Relaxed structures: K2MgTiO4

In K2MgTiO4, every Mg atom was replaced by Ca or Co. Each began in the structure of K2MgTiO4, and the atoms and the lattice relaxed within its symmetry.

K2MgTiO4 (Pmm2), unstable to distortion according to a learned potential, relaxed in PBEsol (VASP):
{"group": "Pmm2", "cell": {"a": 3.018, "b": 4.455, "c": 7.47}, "sites": [["K", "1a", 0, 0, 0.6127], ["K", "1d", 0.5, 0.5, 0.4012], ["Mg", "1d", 0.5, 0.5, 0.8822], ["O", "1b", 0, 0.5, 0.0911], ["O", "1b", 0, 0.5, 0.7111], ["O", "1c", 0.5, 0, 0.2691], ["O", "1c", 0.5, 0, 0.9321], ["Ti", "1a", 0, 0, 0.1004]]}
